Relaxed structures: BiTeI

Sheets with different numbers of (0001) layers were taken from layered BiTeI, stacked as in the bulk. Each sheet stands free in vacuum, and its atoms and in-plane lattice relaxed.

BiTeI (P3m1), relaxed in revPBE+D3(BJ) (GPAW):
{"group": "P3m1", "cell": {"a": 4.305, "c": 6.735}, "sites": [["Bi", "1b", "1/3", "2/3", 0.9202], ["I", "1c", "2/3", "1/3", 0.2352], ["Te", "1a", 0, 0, 0.6639]]}

A sheet of BiTeI (P3m1), 1 layer, relaxed in r2SCAN+D3(BJ) (VASP):
3
Lattice="4.3647 0 0 -2.1823 3.7799 0 0 0 16.8301" pbc="T T F"
I 2.182 1.26 6.526
Bi 0 0 8.602
Te 0 2.52 10.311

A sheet of BiTeI (P3m1), 1 layer, relaxed in revPBE+D3(BJ) (GPAW):
3
Lattice="4.3084 0 0 -2.1542 3.7312 0 0 0 16.8301" pbc="T T F"
I 2.154 1.244 6.494
Bi 0 0 8.599
Te 0 2.487 10.347

A sheet of BiTeI (P3m1), 1 layer, relaxed in LDA (CP2K):
3
Lattice="4.2981 0 0 -2.149 3.7222 0 0 0 16.8301" pbc="T T F"
I 2.149 1.241 6.542
Bi 0 0 8.593
Te 0 2.481 10.304

A sheet of BiTeI (P3m1), 2 layers, relaxed in r2SCAN+D3(BJ) (VASP):
6
Lattice="4.3649 0 0 -2.1824 3.7801 0 0 0 23.6563" pbc="T T F"
I 2.182 1.26 6.406
Bi 0 0 8.481
Te 0 2.52 10.189
I 2.182 1.26 13.474
Bi 0 0 15.551
Te 0 2.52 17.256

A sheet of BiTeI (P3m1), 2 layers, relaxed in revPBE+D3(BJ) (GPAW):
6
Lattice="4.3081 0 0 -2.154 3.7309 0 0 0 23.6563" pbc="T T F"
I 2.154 1.244 6.515
Bi 0 0 8.619
Te 0 2.487 10.358
I 2.154 1.244 13.312
Bi 0 0 15.405
Te 0 2.487 17.148

A sheet of BiTeI (P3m1), 2 layers, relaxed in LDA (CP2K):
6
Lattice="4.3101 0 0 -2.155 3.7326 0 0 0 23.6563" pbc="T T F"
I 2.155 1.244 6.58
Bi 0 0 8.63
Te 0 2.488 10.34
I 2.155 1.244 13.329
Bi 0 0 15.387
Te 0 2.488 17.09

A sheet of BiTeI (P3m1), 3 layers, relaxed in r2SCAN+D3(BJ) (VASP):
9
Lattice="4.3658 0 0 -2.1829 3.7809 0 0 0 30.4824" pbc="T T F"
I 2.183 1.26 6.296
Bi 0 0 8.371
Te 0 2.521 10.079
I 2.183 1.26 13.357
Bi 0 0 15.432
Te 0 2.521 17.136
I 2.183 1.26 20.409
Bi 0 0 22.484
Te 0 2.521 24.189

A sheet of BiTeI (P3m1), 3 layers, relaxed in revPBE+D3(BJ) (GPAW):
9
Lattice="4.3085 0 0 -2.1543 3.7313 0 0 0 30.4824" pbc="T T F"
I 2.154 1.244 6.549
Bi 0 0 8.653
Te 0 2.488 10.392
I 2.154 1.244 13.335
Bi 0 0 15.427
Te 0 2.488 17.16
I 2.154 1.244 20.103
Bi 0 0 22.196
Te 0 2.488 23.938

A sheet of BiTeI (P3m1), 3 layers, relaxed in LDA (CP2K):
9
Lattice="4.3145 0 0 -2.1572 3.7365 0 0 0 30.4824" pbc="T T F"
I 2.157 1.245 6.626
Bi 0 0 8.673
Te 0 2.491 10.382
I 2.157 1.245 13.364
Bi 0 0 15.425
Te 0 2.491 17.131
I 2.157 1.245 20.112
Bi 0 0 22.17
Te 0 2.491 23.869
